Relaxed structures: W

The amount of La in W was varied, by putting it in place of one W atom in cells of 32, 16 and 8 atoms. In each cell the atoms and the lattice relaxed.

W (Im-3m), relaxed in BLYP (Quantum ESPRESSO):
{"group": "Im-3m", "cell": {"a": 3.219}, "sites": [["W", "2a", 0, 0, 0]]}

W (Im-3m), relaxed in LAK (VASP):
{"group": "Im-3m", "cell": {"a": 3.185}, "sites": [["W", "2a", 0, 0, 0]]}

W (Im-3m), relaxed in HSE03 (our DFT code):
{"group": "Im-3m", "cell": {"a": 3.165}, "sites": [["W", "2a", 0, 0, 0]]}

La substituting for W in W (Im-3m), 3.12% La, relaxed in r2SCAN (our DFT code):
{"group": "Fm-3m", "cell": {"a": 12.74}, "sites": [["La", "4a", 0, 0, 0], ["W", "4b", 0, 0, 0.5], ["W", "8c", 0.25, 0.25, 0.25], ["W", "24d", 0, 0.25, 0.25], ["W", "24e", 0, 0, 0.2553], ["W", "32f", 0.1249, 0.1249, 0.3751], ["W", "32f", 0.1268, 0.1268, 0.1268]]}

La substituting for W in W (Im-3m), 3.12% La, relaxed in PBEsol (our DFT code):
{"group": "Fm-3m", "cell": {"a": 12.677}, "sites": [["La", "4a", 0, 0, 0], ["W", "4b", 0, 0, 0.5], ["W", "8c", 0.25, 0.25, 0.25], ["W", "24d", 0, 0.25, 0.25], ["W", "24e", 0, 0, 0.2553], ["W", "32f", 0.1249, 0.1249, 0.3751], ["W", "32f", 0.1265, 0.1265, 0.1265]]}

La substituting for W in W (Im-3m), 3.12% La, relaxed in HSE03 (our DFT code):
{"group": "Fm-3m", "cell": {"a": 12.724}, "sites": [["La", "4a", 0, 0, 0], ["W", "4b", 0, 0, 0.5], ["W", "8c", 0.25, 0.25, 0.25], ["W", "24d", 0, 0.25, 0.25], ["W", "24e", 0, 0, 0.2552], ["W", "32f", 0.1248, 0.1248, 0.3752], ["W", "32f", 0.1269, 0.1269, 0.1269]]}

La substituting for W in W (Im-3m), 3.12% La, relaxed in HSE06 (our DFT code):
{"group": "Fm-3m", "cell": {"a": 12.72}, "sites": [["La", "4a", 0, 0, 0], ["W", "4b", 0, 0, 0.5], ["W", "8c", 0.25, 0.25, 0.25], ["W", "24d", 0, 0.25, 0.25], ["W", "24e", 0, 0, 0.2552], ["W", "32f", 0.1248, 0.1248, 0.3752], ["W", "32f", 0.1269, 0.1269, 0.1269]]}

La substituting for W in W (Im-3m), 6.25% La, relaxed in r2SCAN (our DFT code):
{"group": "Pm-3m", "cell": {"a": 6.404}, "sites": [["La", "1a", 0, 0, 0], ["W", "1b", 0.5, 0.5, 0.5], ["W", "3c", 0, 0.5, 0.5], ["W", "3d", 0, 0, 0.5], ["W", "8g", 0.2534, 0.2534, 0.2534]]}

La substituting for W in W (Im-3m), 6.25% La, relaxed in PBEsol (our DFT code):
{"group": "Pm-3m", "cell": {"a": 6.369}, "sites": [["La", "1a", 0, 0, 0], ["W", "1b", 0.5, 0.5, 0.5], ["W", "3c", 0, 0.5, 0.5], ["W", "3d", 0, 0, 0.5], ["W", "8g", 0.253, 0.253, 0.253]]}

La substituting for W in W (Im-3m), 6.25% La, relaxed in HSE03 (our DFT code):
{"group": "Pm-3m", "cell": {"a": 6.396}, "sites": [["La", "1a", 0, 0, 0], ["W", "1b", 0.5, 0.5, 0.5], ["W", "3c", 0, 0.5, 0.5], ["W", "3d", 0, 0, 0.5], ["W", "8g", 0.2535, 0.2535, 0.2535]]}

La substituting for W in W (Im-3m), 6.25% La, relaxed in HSE06 (our DFT code):
{"group": "Pm-3m", "cell": {"a": 6.393}, "sites": [["La", "1a", 0, 0, 0], ["W", "1b", 0.5, 0.5, 0.5], ["W", "3c", 0, 0.5, 0.5], ["W", "3d", 0, 0, 0.5], ["W", "8g", 0.2534, 0.2534, 0.2534]]}

La substituting for W in W (Im-3m), 12.5% La, relaxed in r2SCAN (our DFT code):
{"group": "Im-3m", "cell": {"a": 6.479}, "sites": [["La", "2a", 0, 0, 0], ["W", "6b", 0, 0, 0.5], ["W", "8c", 0.25, 0.25, 0.25]]}

La substituting for W in W (Im-3m), 12.5% La, relaxed in PBEsol (our DFT code):
{"group": "Im-3m", "cell": {"a": 6.441}, "sites": [["La", "2a", 0, 0, 0], ["W", "6b", 0, 0, 0.5], ["W", "8c", 0.25, 0.25, 0.25]]}

La substituting for W in W (Im-3m), 12.5% La, relaxed in BLYP (Quantum ESPRESSO):
{"group": "Im-3m", "cell": {"a": 6.611}, "sites": [["La", "2a", 0, 0, 0], ["W", "6b", 0, 0, 0.5], ["W", "8c", 0.25, 0.25, 0.25]]}

La substituting for W in W (Im-3m), 12.5% La, relaxed in LAK (VASP):
{"group": "Im-3m", "cell": {"a": 6.525}, "sites": [["La", "2a", 0, 0, 0], ["W", "6b", 0, 0, 0.5], ["W", "8c", 0.25, 0.25, 0.25]]}

La substituting for W in W (Im-3m), 12.5% La, relaxed in HSE03 (our DFT code):
{"group": "Im-3m", "cell": {"a": 6.469}, "sites": [["La", "2a", 0, 0, 0], ["W", "6b", 0, 0, 0.5], ["W", "8c", 0.25, 0.25, 0.25]]}

La substituting for W in W (Im-3m), 12.5% La, relaxed in HSE06 (our DFT code):
{"group": "Im-3m", "cell": {"a": 6.465}, "sites": [["La", "2a", 0, 0, 0], ["W", "6b", 0, 0, 0.5], ["W", "8c", 0.25, 0.25, 0.25]]}
